Li4VO4 (Cmcm)

The starting structure is that of Li4TiO4 (Cmcm), with Ti replaced by V.

Method
VASP relaxed the atoms and the lattice in PBE+U, with PBE PAW potentials (Li_sv, O, V_pv), a 520 eV cutoff, Gaussian smearing of 0.05 eV, U = 3.25 eV on V d and 4×4×4 k-points along the computed cell's own vectors. r2SCAN was run once at that geometry, with no U, from the same starting spins. The spins are collinear and spin–orbit coupling is left out, so no moment has an orbital part. An atom's moment is the part within a sphere round it, so the atoms' moments needn't add up to the cell's. In a test, such moments on V to Ni lay typically 0.2 to 0.4 μB from measured ordered moments. In a test, a search of spin orders like the one below ended with antiparallel spins for three in four known antiferromagnets, and with parallel ones for seven in eight ferromagnets.

Computing times, on virtual CPUs of a shared server
Method | k-points | Work | Runs | Total CPU time
PBE+U (VASP) | 4×4×4 | 1 cell of 18 atoms, relaxed | 3 | 17 min
r2SCAN (VASP) | 4×4×4 | 1 cell of 18 atoms, fixed geometry | 1 | 12 min
A total includes any relaxation, mostly from another method's geometry, and further runs for band edges, spin states, other properties or references, whose cells and meshes can differ.

The PBE+U formation energy is against the pure elements, each relaxed by the same method but with no U on V. It includes the fitted corrections of Wang et al. (2021) that the Materials Project uses: −0.687 eV for each O and −1.700 eV for each V. In a test on known compounds, such values lay typically 0.05 eV per atom from measured enthalpies, and over 0.18 in one case of ten. It doesn't show whether the crystal is stable against other compounds.

Structure
The crystal is orthorhombic (Cmcm). Its 18-atom cell in JSON:
{"lattice_angstrom": [[4.0137, -3.6353, 0.0], [4.0137, 3.6353, 0.0], [0.0, 0.0, 6.2218]], "species": ["Li", "Li", "Li", "Li", "Li", "Li", "Li", "Li", "O", "O", "O", "O", "O", "O", "O", "O", "V", "V"], "fractional": [[0.1581, 0.1581, 0.0], [0.8419, 0.8419, 0.5], [0.8419, 0.8419, 0.0], [0.1581, 0.1581, 0.5], [0.1289, 0.5796, 0.25], [0.8711, 0.4204, 0.75], [0.4204, 0.8711, 0.25], [0.5796, 0.1289, 0.75], [0.339, 0.2552, 0.25], [0.661, 0.7448, 0.75], [0.7911, 0.2089, 0.9987], [0.2089, 0.7911, 0.4987], [0.7911, 0.2089, 0.5013], [0.2089, 0.7911, 0.0013], [0.7448, 0.661, 0.25], [0.2552, 0.339, 0.75], [0.6583, 0.3417, 0.25], [0.3417, 0.6583, 0.75]]}

Spin moments in μB, in the same order of atoms:
PBE+U: 0.00 0.00 0.00 0.00 0.00 0.00 0.00 0.00 −0.01 −0.01 0.00 0.00 0.00 0.00 −0.01 −0.01 0.97 0.97
r2SCAN: 0.00 0.00 0.00 0.00 0.00 0.00 0.00 0.00 0.00 0.00 0.00 0.00 0.00 0.00 0.00 0.00 0.93 0.93

Results
Property | Method and value
Net spin moment of the 18-atom cell | PBE+U gives 2.00 μB, r2SCAN gives 1.99 μB
Formation energy | PBE+U gives −2.367 eV/atom
Volume | PBE+U gives 10.09 Å³ per atom

In PBE+U the state given has parallel spins, and a gap at the computed k-points. Its spins started with sizes of 3 μB on V. The crystal was first relaxed from a start with parallel spins, and one other pattern of signs was then tried at that geometry. The first state is the one given. The other had antiparallel spins that cancel, and lay within 1 meV per atom of V of it, above or below. So small a difference leaves the true order open. The relaxation kept the symmetry of the atoms and their starting spins. Any distortions of under 0.02 Å were then averaged out.